Computed properties of C10H6Br2AgI4N2 (P-1)

This crystal was built from C10H6Br2CuI4N2 (P-1) by replacing Cu by Ag.

Structure relaxed by r2SCAN+D3(BJ) in our DFT code. Relaxed separately: rVV10 (our DFT code).

Computing times, on virtual CPUs of a shared AMD EPYC server
Method | k-points | One run
r2SCAN+D3(BJ) (our DFT code) | 6×4×5 | 3.6 min on 2 CPUs
r2SCAN+D3(BJ) (VASP) | 6×4×5 | not given
rVV10 (our DFT code) | 6×4×5 | 2.4 min on 2 CPUs
r2SCAN (our DFT code) | 6×4×5 | 2.4 min on 2 CPUs
HSE06+D3(BJ) (our DFT code) | 6×4×5 | 2.8 min on 12 CPUs
One run is the wall time to compute the 25-atom cell from scratch, at fixed geometry with those k-points, plus any analysis of its bands, orbitals and charges, which differs between methods.

The formation energy's elemental references include the Br2 molecule, diamond-cubic C and the I2 molecule. The density of states is a broadened average over interpolated bands, and can be 20% or more from the value at the Fermi level itself. A review of the runs doubts the band gap, density of states and formation energy, as a missing or small moment may come from starting with too little spin, or none.

Property | Method and value
Formation energy (eV/atom) | r2SCAN+D3(BJ) gives −0.021, rVV10 gives −0.067
Volume per atom (Å³) | r2SCAN+D3(BJ) gives 18.28, rVV10 gives 18.05
Density of states within 0.4 eV of E_F (states/eV per atom) | r2SCAN+D3(BJ) gives 0.11, rVV10 gives 0.12

It has no band gap in r2SCAN+D3(BJ), and the states at the Fermi level are mainly Br p and Ag d. It has none in HSE06+D3(BJ) either.

Triclinic, P-1 (No. 2), with a = 6.685 Å, b = 8.757 Å, c = 8.788 Å, α = 68.6°, β = 73.4°, γ = 88.8°
H 2i (0.166, 0.020, 0.143), 2i (0.367, 0.416, 0.261), 2i (0.812, 0.019, 0.331)
C 2i (0.295, 0.220, 0.185), 2i (0.098, 0.780, 0.610), 2i (0.137, 0.107, 0.206), 2i (0.249, 0.328, 0.271), 2i (0.937, 0.106, 0.312)
N 2i (0.056, 0.326, 0.371)
Ag 1g (0, 1/2, 1/2)
Br 2i (0.108, 0.291, 0.757)
I 2i (0.602, 0.235, 0.543), 2i (0.601, 0.235, 0.028)